Relaxed structures: WMoIrAg

Films of WMoIrAg with (010) faces were cut to different thicknesses. Each has the bulk's composition, and bare surfaces. Indices refer to the conventional cell of the ordered crystal (Pmm2). The in-plane lattice was held at the bulk's, and all atoms relaxed.

WMoIrAg (Pmm2), relaxed in r2SCAN+SOC:
{"group": "Pmm2", "cell": {"a": 2.758, "b": 4.5, "c": 10.007}, "sites": [["Ag", "1c", 0.5, 0, 0.6724], ["Ag", "1d", 0.5, 0.5, 0.827], ["Ir", "1c", 0.5, 0, 0.1684], ["Ir", "1d", 0.5, 0.5, 0.3315], ["Mo", "1a", 0, 0, 0.9372], ["Mo", "1b", 0, 0.5, 0.09], ["W", "1a", 0, 0, 0.4089], ["W", "1b", 0, 0.5, 0.5645]]}

The (010) surface of WMoIrAg (Pmm2), 6.7 Å film, relaxed in r2SCAN:
12
Lattice="10.0125 0 0 0 2.7561 0 0 0 17.4834" pbc="T T F"
Ag 1.746 1.378 6.37
W 4.438 0 6.46
Ir 6.671 1.378 6.596
Mo 9.085 0 6.657
Mo 0.65 0 8.742
W 5.833 0 8.742
Ag 3.263 1.378 8.742
Ir 8.283 1.378 8.742
Mo 9.085 0 10.827
Ir 6.671 1.378 10.888
W 4.438 0 11.023
Ag 1.746 1.378 11.113

The (010) surface of WMoIrAg (Pmm2), 6.7 Å film, relaxed in PBEsol:
12
Lattice="9.919 0 0 0 2.7406 0 0 0 17.4834" pbc="T T F"
Ag 1.719 1.37 6.394
W 4.369 0 6.465
Ir 6.609 1.37 6.602
Mo 9.011 0 6.66
Mo 0.671 0 8.742
W 5.784 0 8.742
Ag 3.248 1.37 8.742
Ir 8.214 1.37 8.742
Mo 9.011 0 10.824
Ir 6.609 1.37 10.881
W 4.369 0 11.018
Ag 1.719 1.37 11.089

The (010) surface of WMoIrAg (Pmm2), 11.2 Å film, relaxed in r2SCAN:
20
Lattice="10.0125 0 0 0 2.7561 0 0 0 21.9669" pbc="T T F"
Ag 1.73 1.378 6.315
W 4.45 0 6.45
Ir 6.658 1.378 6.602
Mo 9.05 0 6.668
Mo 0.662 0 8.651
Ag 3.266 1.378 8.669
W 5.867 0 8.755
Ir 8.326 1.378 8.776
W 4.339 0 10.983
Mo 9.15 0 10.983
Ag 1.742 1.378 10.983
Ir 6.71 1.378 10.983
W 5.867 0 13.212
Ir 8.326 1.378 13.191
Mo 0.662 0 13.316
Ag 3.266 1.378 13.298
Mo 9.05 0 15.299
Ir 6.658 1.378 15.365
W 4.45 0 15.517
Ag 1.73 1.378 15.652

The (010) surface of WMoIrAg (Pmm2), 11.2 Å film, relaxed in PBEsol:
20
Lattice="9.919 0 0 0 2.7406 0 0 0 21.9669" pbc="T T F"
Ag 1.704 1.37 6.344
W 4.377 0 6.457
Ir 6.593 1.37 6.616
Mo 8.976 0 6.679
Mo 0.683 0 8.654
Ag 3.25 1.37 8.681
W 5.817 0 8.757
Ir 8.258 1.37 8.789
W 4.276 0 10.983
Mo 9.066 0 10.983
Ag 1.713 1.37 10.983
Ir 6.64 1.37 10.983
W 5.817 0 13.21
Ir 8.258 1.37 13.178
Mo 0.683 0 13.313
Ag 3.25 1.37 13.286
Mo 8.976 0 15.288
Ir 6.593 1.37 15.351
W 4.377 0 15.51
Ag 1.704 1.37 15.623

The (010) surface of WMoIrAg (Pmm2), 15.7 Å film, relaxed in r2SCAN:
28
Lattice="10.0125 0 0 0 2.7561 0 0 0 26.4503" pbc="T T F"
Ag 1.737 1.378 6.299
W 4.454 0 6.442
Ir 6.66 1.378 6.592
Mo 9.049 0 6.662
Mo 0.67 0 8.619
W 5.878 0 8.744
Ag 3.28 1.378 8.655
Ir 8.335 1.378 8.771
Ag 1.726 1.378 10.935
W 4.35 0 10.985
Mo 9.13 0 11.016
Ir 6.703 1.378 10.965
Mo 0.631 0 13.225
W 5.885 0 13.225
Ag 3.247 1.378 13.225
Ir 8.302 1.378 13.225
Mo 9.13 0 15.434
W 4.35 0 15.466
Ag 1.726 1.378 15.515
Ir 6.703 1.378 15.485
W 5.878 0 17.706
Ir 8.335 1.378 17.68
Mo 0.67 0 17.831
Ag 3.28 1.378 17.796
Mo 9.049 0 19.788
Ir 6.66 1.378 19.858
W 4.454 0 20.008
Ag 1.737 1.378 20.152

The (010) surface of WMoIrAg (Pmm2), 15.7 Å film, relaxed in PBEsol:
28
Lattice="9.919 0 0 0 2.7406 0 0 0 26.4503" pbc="T T F"
Ag 1.705 1.37 6.337
W 4.382 0 6.455
Ir 6.595 1.37 6.615
Mo 8.974 0 6.683
Mo 0.689 0 8.638
Ag 3.262 1.37 8.672
W 5.826 0 8.756
Ir 8.264 1.37 8.792
Ag 1.702 1.37 10.946
W 4.285 0 10.987
Mo 9.049 0 11.021
Ir 6.636 1.37 10.978
Mo 0.65 0 13.225
W 5.832 0 13.225
Ag 3.232 1.37 13.225
Ir 8.236 1.37 13.225
Mo 9.049 0 15.429
W 4.285 0 15.464
Ag 1.702 1.37 15.504
Ir 6.636 1.37 15.472
W 5.826 0 17.694
Ir 8.264 1.37 17.658
Mo 0.689 0 17.812
Ag 3.262 1.37 17.779
Mo 8.974 0 19.767
Ir 6.595 1.37 19.835
W 4.382 0 19.995
Ag 1.705 1.37 20.114

The (010) surface of WMoIrAg (Pmm2), 20.2 Å film, relaxed in r2SCAN:
36
Lattice="10.0125 0 0 0 2.7561 0 0 0 30.9338" pbc="T T F"
Ag 1.743 1.378 6.284
W 4.456 0 6.429
Ir 6.66 1.378 6.584
Mo 9.053 0 6.653
Mo 0.675 0 8.605
Ag 3.285 1.378 8.644
W 5.881 0 8.735
Ir 8.335 1.378 8.759
Ag 1.727 1.378 10.923
W 4.351 0 10.971
Mo 9.127 0 11.009
Ir 6.706 1.378 10.959
Mo 0.626 0 13.204
W 5.896 0 13.212
Ag 3.26 1.378 13.206
Ir 8.311 1.378 13.219
W 4.355 0 15.467
Mo 9.107 0 15.467
Ag 1.725 1.378 15.467
Ir 6.688 1.378 15.467
Mo 0.626 0 17.73
W 5.896 0 17.722
Ag 3.26 1.378 17.727
Ir 8.311 1.378 17.714
Mo 9.127 0 19.925
W 4.351 0 19.962
Ag 1.727 1.378 20.011
Ir 6.706 1.378 19.975
W 5.881 0 22.199
Ir 8.335 1.378 22.175
Mo 0.675 0 22.329
Ag 3.285 1.378 22.29
Mo 9.053 0 24.28
Ir 6.66 1.378 24.35
W 4.456 0 24.505
Ag 1.743 1.378 24.65

The (010) surface of WMoIrAg (Pmm2), 20.2 Å film, relaxed in PBEsol:
36
Lattice="9.919 0 0 0 2.7406 0 0 0 30.9338" pbc="T T F"
Ag 1.711 1.37 6.33
W 4.384 0 6.452
Ir 6.595 1.37 6.614
Mo 8.977 0 6.682
Mo 0.693 0 8.631
Ag 3.265 1.37 8.669
W 5.83 0 8.755
Ir 8.264 1.37 8.789
Ag 1.7 1.37 10.94
W 4.285 0 10.982
Mo 9.044 0 11.023
Ir 6.637 1.37 10.979
Mo 0.646 0 13.212
W 5.843 0 13.223
Ag 3.242 1.37 13.213
Ir 8.244 1.37 13.227
W 4.288 0 15.467
Mo 9.029 0 15.467
Ag 1.7 1.37 15.467
Ir 6.625 1.37 15.467
Mo 0.646 0 17.722
W 5.843 0 17.711
Ag 3.242 1.37 17.721
Ir 8.244 1.37 17.707
Mo 9.044 0 19.911
W 4.285 0 19.952
Ag 1.7 1.37 19.993
Ir 6.637 1.37 19.955
Ir 8.264 1.37 22.145
W 5.83 0 22.179
Mo 0.693 0 22.303
Ag 3.265 1.37 22.264
Mo 8.977 0 24.252
Ir 6.595 1.37 24.32
W 4.384 0 24.482
Ag 1.711 1.37 24.604

The (010) surface of WMoIrAg (Pmm2), 20.2 Å film, relaxed in r2SCAN+SOC:
36
Lattice="10.0069 0 0 0 2.7574 0 0 0 30.9338" pbc="T T F"
Ag 1.737 1.379 6.288
W 4.447 0 6.432
Ir 6.654 1.379 6.584
Mo 9.046 0 6.651
Mo 0.674 0 8.61
Ag 3.282 1.379 8.646
W 5.879 0 8.737
Ir 8.329 1.379 8.758
Ag 1.728 1.379 10.925
W 4.345 0 10.972
Mo 9.126 0 11.008
Ir 6.702 1.379 10.962
Mo 0.629 0 13.203
W 5.899 0 13.212
Ag 3.262 1.379 13.208
Ir 8.308 1.379 13.22
W 4.349 0 15.467
Mo 9.106 0 15.467
Ag 1.725 1.379 15.467
Ir 6.684 1.379 15.467
Mo 0.629 0 17.731
W 5.899 0 17.721
Ag 3.262 1.379 17.726
Ir 8.308 1.379 17.714
Mo 9.126 0 19.926
W 4.345 0 19.962
Ag 1.728 1.379 20.008
Ir 6.702 1.379 19.972
W 5.879 0 22.197
Ir 8.329 1.379 22.176
Mo 0.674 0 22.324
Ag 3.282 1.379 22.287
Mo 9.046 0 24.282
Ir 6.654 1.379 24.35
W 4.447 0 24.501
Ag 1.737 1.379 24.646
